Relaxed structures: IrMn

In IrMn, every Mn atom was replaced by V, Nb or Ru. Each began in the structure of IrMn, and the atoms and the lattice relaxed within its symmetry.

IrMn (P4/mmm), spin-polarized, relaxed in PW91 (GPAW) (doubtful: the run may have ended in a false, metastable or unconverged electronic or spin state):
{"group": "P4/mmm", "cell": {"a": 2.706, "c": 3.618}, "sites": [["Ir", "1a", 0, 0, 0], ["Mn", "1d", 0.5, 0.5, 0.5]]}

IrMn (P4/mmm), spin-polarized, relaxed in PBE (CP2K) (doubtful: the run may have ended in a false, metastable or unconverged electronic or spin state):
{"group": "P4/mmm", "cell": {"a": 2.725, "c": 3.621}, "sites": [["Ir", "1a", 0, 0, 0], ["Mn", "1d", 0.5, 0.5, 0.5]]}

IrV (P4/mmm), relaxed in PW91 (GPAW):
{"group": "P4/mmm", "cell": {"a": 2.752, "c": 3.678}, "sites": [["Ir", "1a", 0, 0, 0], ["V", "1d", 0.5, 0.5, 0.5]]}

IrV (P4/mmm), relaxed in PBE (CP2K):
{"group": "P4/mmm", "cell": {"a": 2.746, "c": 3.679}, "sites": [["Ir", "1a", 0, 0, 0], ["V", "1d", 0.5, 0.5, 0.5]]}

IrNb (P4/mmm), relaxed in PW91 (GPAW):
{"group": "P4/mmm", "cell": {"a": 2.872, "c": 3.883}, "sites": [["Ir", "1a", 0, 0, 0], ["Nb", "1d", 0.5, 0.5, 0.5]]}

IrRu (P4/mmm), held on the lattice of IrMn, relaxed in PBEsol (VASP):
{"group": "P4/mmm", "cell": {"a": 2.663, "c": 3.573}, "sites": [["Ir", "1a", 0, 0, 0], ["Ru", "1d", 0.5, 0.5, 0.5]]}

IrRu (P4/mmm), held on the lattice of IrMn, relaxed in PW91 (GPAW):
{"group": "P4/mmm", "cell": {"a": 2.706, "c": 3.617}, "sites": [["Ir", "1a", 0, 0, 0], ["Ru", "1d", 0.5, 0.5, 0.5]]}

IrRu (P4/mmm), held on the lattice of IrMn, relaxed in PBE (CP2K):
{"group": "P4/mmm", "cell": {"a": 2.725, "c": 3.621}, "sites": [["Ir", "1a", 0, 0, 0], ["Ru", "1d", 0.5, 0.5, 0.5]]}
